Relaxed structures: WS3

The crystal structure of WS3 was changed from P6/mmm to P4/nmm, P-421m or P4/ncc. The composition was held, and the atoms and the lattice relaxed within each structure's symmetry.

WS3 (P4/mbm), relaxed in PBEsol (GPAW):
{"group": "P4/mbm", "cell": {"a": 11.547, "c": 3.784}, "sites": [["S", "4h", 0.1553, 0.6553, 0.5], ["S", "8i", 0.0834, 0.2074, 0], ["W", "4g", 0.2349, 0.7349, 0]]}
